Relaxed structures: BeSiP2

In BeSiP2, every P atom was replaced by N, As or Sb. Each began in the structure of BeSiP2, and the atoms and the lattice relaxed within its symmetry.

BeSiP2 (I-42d), relaxed in LDA (Quantum ESPRESSO):
{"group": "I-42d", "cell": {"a": 5.057, "c": 10.096}, "sites": [["Be", "4a", 0, 0, 0], ["P", "8d", 0.2326, 0.75, 0.125], ["Si", "4b", 0, 0, 0.5]]}

BeSiP2 (I-42d), relaxed in MS-B86bl (VASP):
{"group": "I-42d", "cell": {"a": 5.135, "c": 10.235}, "sites": [["Be", "4a", 0, 0, 0], ["P", "8d", 0.2374, 0.75, 0.125], ["Si", "4b", 0, 0, 0.5]]}

BeSiN2 (I-42d), relaxed in MS-B86bl (VASP):
{"group": "I-42d", "cell": {"a": 4.075, "c": 8.159}, "sites": [["Be", "4a", 0, 0, 0], ["N", "8d", 0.2442, 0.75, 0.625], ["Si", "4b", 0, 0, 0.5]]}

BeSiAs2 (I-42d), relaxed in LDA (Quantum ESPRESSO):
{"group": "I-42d", "cell": {"a": 5.279, "c": 10.553}, "sites": [["As", "8d", 0.2289, 0.75, 0.125], ["Be", "4a", 0, 0, 0], ["Si", "4b", 0, 0, 0.5]]}

BeSiAs2 (I-42d), relaxed in MS-B86bl (VASP):
{"group": "I-42d", "cell": {"a": 5.364, "c": 10.708}, "sites": [["As", "8d", 0.2328, 0.75, 0.125], ["Be", "4a", 0, 0, 0], ["Si", "4b", 0, 0, 0.5]]}

BeSiSb2 (I-42d), relaxed in LDA (Quantum ESPRESSO):
{"group": "I-42d", "cell": {"a": 5.728, "c": 11.465}, "sites": [["Be", "4a", 0, 0, 0], ["Sb", "8d", 0.2254, 0.75, 0.125], ["Si", "4b", 0, 0, 0.5]]}

BeSiSb2 (I-42d), relaxed in MS-B86bl (VASP):
{"group": "I-42d", "cell": {"a": 5.841, "c": 11.684}, "sites": [["Be", "4a", 0, 0, 0], ["Sb", "8d", 0.2285, 0.75, 0.125], ["Si", "4b", 0, 0, 0.5]]}

BeSiAs2 (I-42d), held on the lattice of BeSiP2, relaxed in r2SCAN (VASP):
{"group": "I-42d", "cell": {"a": 5.115, "c": 10.195}, "sites": [["As", "8d", 0.2272, 0.75, 0.125], ["Be", "4a", 0, 0, 0], ["Si", "4b", 0, 0, 0.5]]}

BeSiAs2 (I-42d), held on the lattice of BeSiP2, relaxed in PBEsol (VASP):
{"group": "I-42d", "cell": {"a": 5.095, "c": 10.167}, "sites": [["As", "8d", 0.2238, 0.75, 0.125], ["Be", "4a", 0, 0, 0], ["Si", "4b", 0, 0, 0.5]]}

BeSiAs2 (I-42d), held on the lattice of BeSiP2, relaxed in LDA (Quantum ESPRESSO):
{"group": "I-42d", "cell": {"a": 5.057, "c": 10.096}, "sites": [["As", "8d", 0.223, 0.75, 0.125], ["Be", "4a", 0, 0, 0], ["Si", "4b", 0, 0, 0.5]]}

BeSiAs2 (I-42d), held on the lattice of BeSiP2, relaxed in MS-B86bl (VASP):
{"group": "I-42d", "cell": {"a": 5.135, "c": 10.235}, "sites": [["As", "8d", 0.2264, 0.75, 0.125], ["Be", "4a", 0, 0, 0], ["Si", "4b", 0, 0, 0.5]]}
